MgCdHgTe3 (Cm)

The starting structure is that of CdTe (F-43m), with 1/3 of the Cd replaced by Mg and 1/3 of the Cd replaced by Hg in one ordered arrangement.

The geometry is from r2SCAN (our DFT code, 500 eV cutoff) under symmetry constraints. Single-point runs followed with the hybrid HSE06 (VASP).

Computing times, on virtual CPUs of a shared AMD EPYC server
Method | k-points | One run
r2SCAN (our DFT code) | 6×6×6 | 2.6 min on 1 CPU
r2SCAN-L (VASP) | 6×6×6 | not given
SCAN (VASP) | 6×6×6 | not given
HSE06 (VASP) | 3×3×3 | not given
M06-2X (VASP) | 3×3×3 | not given
One run is the wall time to compute the 6-atom cell from scratch, at fixed geometry with those k-points, plus any analysis of its bands, orbitals and charges, which differs between methods.

Spin-orbit coupling is left out of the properties listed below, though the crystal holds Hg and Te. For the thermal conductivity, force constants were fitted to randomly displaced supercells, with k-meshes of their own, for the phonons' Boltzmann equation with three-phonon, four-phonon and isotope scattering. The crystal is perfect, ordered and at its 0 K volume, and conduction and scattering by electrons are left out. With r2SCAN or PBEsol, half of about 90 measured crystals came within a fifth and nine in ten within a factor of 2, not counting the softest and most anharmonic, for which no value is given. Heat that tunnels between modes is added, by Wigner's formula. A random alloy can conduct several times less than an ordered one, and tens of times less if its masses differ widely. A learned potential lacks long-range dipole forces, and is typically 10 to 25% from DFT.

The crystal is monoclinic (Cm). Its primitive cell in extended XYZ format, in Å:
6
Lattice="0 4.6322 0 -2.7775 0 5.8918 4.8744 -2.3161 5.8983" pbc="T T T"
Mg 0.689 2.316 3.943
Cd -2.771 0 5.892
Te -0.669 2.316 1.497
Te 0.019 0 5.358
Te 0.668 2.316 9.344
Hg 1.397 0 7.858

Method | Band gap (eV) | Formation energy (eV/atom) | Volume per atom (Å³) | Mean lattice thermal conductivity at 300 K (W/(m K))
r2SCAN | 1.13 | −0.600 | 34.82 | 1.56
HSE06 | 1.49 | n/a | n/a | n/a

In r2SCAN the gap is direct; the valence edge is mainly Te p. M06-2X typically makes a semiconductor's gap 2.3 eV too wide. The hybrid M06-2X in the program VASP disagrees on the band gap, giving 3.63 eV. Rev-vdW-DF2 in the program VASP disagrees on the band gap, giving 0.58 eV.

At 0 K, r2SCAN finds no imaginary vibration at the zone centre.